Tm2Ni6In3 (R-3c)

The starting structure is that of Eu2Au6Al3 (R-3c), with Eu replaced by Tm, Au replaced by Ni, and Al replaced by In.

VASP relaxed the atoms and the lattice in PBE, with PBE PAW potentials (Ni_pv, In_d, Tm_3), a 520 eV cutoff, Gaussian smearing of 0.1 eV and 5×5×5 k-points along the computed cell's own vectors. The spins are collinear and spin–orbit coupling is left out, so no moment has an orbital part. An atom's moment is the part within a sphere round it, so the atoms' moments needn't add up to the cell's.

Computing times, on virtual CPUs of a shared Intel Xeon server
Method | k-points | Work | Runs | Total CPU time
PBE (VASP) | 5×5×5 | 1 cell of 22 atoms, relaxed | 4 | 19 h
A total includes any relaxation, mostly from another method's geometry, and further runs for band edges, spin states, other properties or references, whose cells and meshes can differ.

A machine-learned potential finds that the relaxed structure, once disturbed, distorts and gains about 49 meV per atom or more. The atoms moved far, or the cell changed much in shape, as it relaxed. So its bonds may not be those of the starting structure. The 4f electrons of Tm are frozen in the core, as in Tm³⁺, so no computed moment includes theirs. By Hund's rules the free ion has 7 μB, from spin and orbit together, and a crystal's field can lower that. The PBE formation energy is against the pure elements, each relaxed by the same method, and has no fitted corrections. In a test on known compounds, such values lay typically 0.05 eV per atom from measured enthalpies, and over 0.18 in one case of ten. It doesn't show whether the crystal is stable against other compounds.

The crystal is trigonal, R-3c (No. 167, hexagonal axes), with a = 7.190 Å, c = 24.382 Å. These and the sites are of the conventional cell, and the computed one has 22 atoms.

Element | Site | Position | Spin moment in PBE, without the 4f electrons of Tm (μB)
Ni | 36f | 0.2072, 0.2386, 0.0368 | 0.00
In | 18e | 0, 0.7476, 1/4 | 0.00
Tm | 12c | 0, 0, 0.1391 | 0.00

Property | Method and value
Net spin moment of the 22-atom cell, without the 4f electrons of Tm | PBE gives 0.00 μB
Formation energy | PBE gives −0.227 eV/atom
Volume | PBE gives 16.54 Å³ per atom

In PBE the state given has no atom with a moment of 0.1 μB or more, and no gap or one of under 0.1 eV. Its spins started with sizes of 1.5 μB on Ni. The crystal was first relaxed from a start with parallel spins, and two other patterns of signs were then tried at that geometry. Both ended with much the same moments as the first. An order that wasn't tried may lie lower. The relaxation kept the symmetry of the atoms and their starting spins. Any distortions of under 0.02 Å were then averaged out.